Computed properties of Tl3BrI2 (P4/mmm)

Tl3BrI2 was derived from Cs3BrI2 (P4/mmm; itself made from CsI by substitution) by replacing Cs by Tl.

How was it computed?
The geometry is from PBEsol (VASP, 450 eV cutoff) under symmetry constraints. Single-point runs followed with the hybrid HSE06@PBE (GPAW). Values from the machine-learned potential PET-OMAD-S follow a separate relaxation.

Computing times, on virtual CPUs of a shared server
Method | k-points | One run
PBEsol (VASP) | 6×6×2 | not given
r2SCAN (GPAW) | 6×6×2 | 2.6 min on 4 CPUs
HSE06@PBE (GPAW) | 3×3×1 | 25 s on 2 CPUs
PET-OMAD-S | n/a | under 1 s on 1 CPU
One run is the wall time to compute the 6-atom cell from scratch, at fixed geometry with those k-points, plus any analysis of its bands, orbitals and charges, which differs between methods.

A machine-learned potential finds that this structure, once disturbed, distorts and gains at least 19 meV per atom. Spin-orbit coupling is left out of the properties listed below, though the crystal holds I and Tl. The formation energy's elemental references include the Br2 molecule and the I2 molecule.

Where are the atoms?
The crystal is tetragonal (P4/mmm). Its primitive cell in JSON:
{"lattice_angstrom": [[-4.0704, 0.0, 0.0], [0.0, -4.0704, 0.0], [0.0, 0.0, 12.1595]], "species": ["Br", "I", "I", "Tl", "Tl", "Tl"], "fractional": [[0.5, 0.5, 0.0], [0.5, 0.5, 0.3275], [0.5, 0.5, 0.6725], [0.0, 0.0, 0.8453], [0.0, 0.0, 0.1547], [0.0, 0.0, 0.5]]}

What does the calculation predict?
Method | Band gap (eV) | Formation energy (eV/atom) | Volume per atom (Å³) | Bulk modulus (GPa)
PBEsol | 1.45 | −0.774 | 33.58 | 24
HSE06@PBE | 1.95 | n/a | n/a | n/a
PET-OMAD-S | n/a | −0.750 | 33.47 | 22

In PBEsol the gap is indirect; the valence edge is mainly I p and Tl s; the conduction edge is mainly Tl p. PBE in the program GPAW disagrees on the volume per atom, giving 37.11 Å³.

What is known of its stability?
At 0 K, PBEsol finds a vibration that is very soft or unstable, though PBEsol in the program GPAW finds no imaginary vibration at the zone centre.